Relaxed structures: Ti3Mo3C4Si2

The amount of Hf in Ti3Mo3C4Si2 was varied, by putting it in place of one Mo atom (site 2 of 3) in cells of 36 and 24 atoms. In each cell the atoms and the lattice relaxed.

Hf substituting for Mo (site 2 of 3) in Ti3Mo3C4Si2 (P3m1), 11.1% Hf, relaxed in PBEsol (VASP):
{"group": "P31m", "cell": {"a": 5.284, "c": 17.58}, "sites": [["C", "1a", 0, 0, 0.5733], ["C", "1a", 0, 0, 0.9225], ["C", "2b", "1/3", "2/3", 0.5736], ["C", "2b", "1/3", "2/3", 0.9243], ["C", "3c", 0, 0.665, 0.0693], ["C", "3c", 0, 0.6694, 0.4301], ["Hf", "1a", 0, 0, 0.1445], ["Mo", "2b", "1/3", "2/3", 0.1362], ["Mo", "3c", 0, 0.3309, 0.9949], ["Mo", "3c", 0, 0.6667, 0.6387], ["Si", "3c", 0, 0.332, 0.7469], ["Si", "3c", 0, 0.3721, 0.2531], ["Ti", "1a", 0, 0, 0.3628], ["Ti", "2b", "1/3", "2/3", 0.3691], ["Ti", "3c", 0, 0.3326, 0.5031], ["Ti", "3c", 0, 0.6661, 0.8606]]}

Hf substituting for Mo (site 2 of 3) in Ti3Mo3C4Si2 (P3m1), 16.7% Hf, relaxed in PBEsol (VASP):
24
Lattice="3.0672 0 0 -1.5336 2.6562 0 0 0 35.0095" pbc="T T T"
C 0 1.771 1.086
Hf 1.534 0.885 2.379
Si 0 0 4.53
Ti 1.534 0.885 6.511
C 0 1.771 7.613
Ti 0 0 8.897
C 1.534 0.885 10.126
Mo 0 1.771 11.263
Si 0 0 13.15
Ti 0 1.771 15.134
C 1.534 0.885 16.239
Mo 0 0 17.472
C 0 1.771 18.811
Mo 1.534 0.885 19.984
Si 0 0 21.877
Ti 1.534 0.885 23.855
C 0 1.771 24.961
Ti 0 0 26.238
C 1.534 0.885 27.472
Mo 0 1.771 28.609
Si 0 0 30.502
Ti 0 1.771 32.483
C 1.534 0.885 33.568
Mo 0 0 34.857
